Relaxed structures: Au

A uniaxial stress strained pure Au along [0001]. Positive strain is tensile. The atoms and the rest of the lattice relaxed, so that the only stress is the imposed one.

Au (P63/mmc), relaxed in PBEsol (GPAW):
{"group": "P6_3/mmc", "cell": {"a": 2.888, "c": 9.574}, "sites": [["Au", "2a", 0, 0, 0], ["Au", "2c", "1/3", "2/3", 0.25]]}

Au (P63/mmc), -1.5% uniaxial strain along [0001], relaxed in PBEsol (GPAW):
{"group": "P6_3/mmc", "cell": {"a": 2.908, "c": 9.431}, "sites": [["Au", "2a", 0, 0, 0], ["Au", "2c", "1/3", "2/3", 0.25]]}

Au (P63/mmc), -0.75% uniaxial strain along [0001], relaxed in PBEsol (GPAW):
{"group": "P6_3/mmc", "cell": {"a": 2.898, "c": 9.502}, "sites": [["Au", "2a", 0, 0, 0], ["Au", "2c", "1/3", "2/3", 0.25]]}

Au (P63/mmc), +0.75% uniaxial strain along [0001], relaxed in PBEsol (GPAW):
{"group": "P6_3/mmc", "cell": {"a": 2.88, "c": 9.646}, "sites": [["Au", "2a", 0, 0, 0], ["Au", "2c", "1/3", "2/3", 0.25]]}

Au (P63/mmc), +1.5% uniaxial strain along [0001], relaxed in PBEsol (GPAW):
{"group": "P6_3/mmc", "cell": {"a": 2.872, "c": 9.718}, "sites": [["Au", "2a", 0, 0, 0], ["Au", "2c", "1/3", "2/3", 0.25]]}

Au (P63/mmc), +1.5% uniaxial strain along [0001], other dimensions held, relaxed in PBEsol (GPAW):
{"group": "P6_3/mmc", "cell": {"a": 2.888, "c": 9.718}, "sites": [["Au", "2a", 0, 0, 0], ["Au", "2c", "1/3", "2/3", 0.25]]}
